Relaxed structures: In3P2As

The amount of Ge in In3P2As was varied, by putting it in place of one P atom (site 1 of 2) in cells of 24 and 12 atoms. In each cell the atoms and the lattice relaxed.

Ge substituting for P (site 1 of 2) in In3P2As (P3m1), 12.5% Ge, spin-polarized, relaxed in PBEsol:
{"group": "P3m1", "cell": {"a": 8.417, "c": 10.375}, "sites": [["As", "1b", "1/3", "2/3", 0.5864], ["As", "3d", 0.3351, 0.1675, 0.5785], ["Ge", "1a", 0, 0, 0.9171], ["In", "1a", 0, 0, 0.6698], ["In", "1b", "1/3", "2/3", 0.3333], ["In", "1c", "2/3", "1/3", 0.9979], ["In", "3d", 0.1677, 0.3354, 0.0031], ["In", "3d", 0.3348, 0.1674, 0.325], ["In", "3d", 0.5008, 0.0015, 0.6747], ["P", "1c", "2/3", "1/3", 0.2434], ["P", "3d", 0.0007, 0.5003, 0.9201], ["P", "3d", 0.1682, 0.3364, 0.2494]]}

Ge substituting for P (site 1 of 2) in In3P2As (P3m1), 25% Ge, spin-polarized, relaxed in PBEsol:
12
Lattice="2.1023 -3.6413 0 -4.2046 0 0 0 0 -21.0112" pbc="T T T"
In 0 0 -20.992
P 0 -2.428 -20.167
In 0 -2.428 -17.624
As -2.102 -1.214 -16.688
In -2.102 -1.214 -14.058
P 0 0 -13.228
In 0 0 -10.689
Ge 0 -2.428 -9.574
In 0 -2.428 -6.953
As -2.102 -1.214 -5.975
In -2.102 -1.214 -3.353
P 0 0 -2.525
